Relaxed structures: CdCu3S4

In CdCu3S4, every Cd atom was replaced by Mg or Zn. Each began in the structure of CdCu3S4, and the atoms and the lattice relaxed within its symmetry.

ZnCu3S4 (P4mm), held on the lattice of CdCu3S4, relaxed in rev-vdW-DF2 (VASP):
{"group": "P4mm", "cell": {"a": 6.406, "c": 3.725}, "sites": [["Cu", "1a", 0, 0, 0.8797], ["Cu", "2c", 0, 0.5, 0.1405], ["S", "4d", 0.2477, 0.2477, 0.0092], ["Zn", "1b", 0.5, 0.5, 0.8024]]}
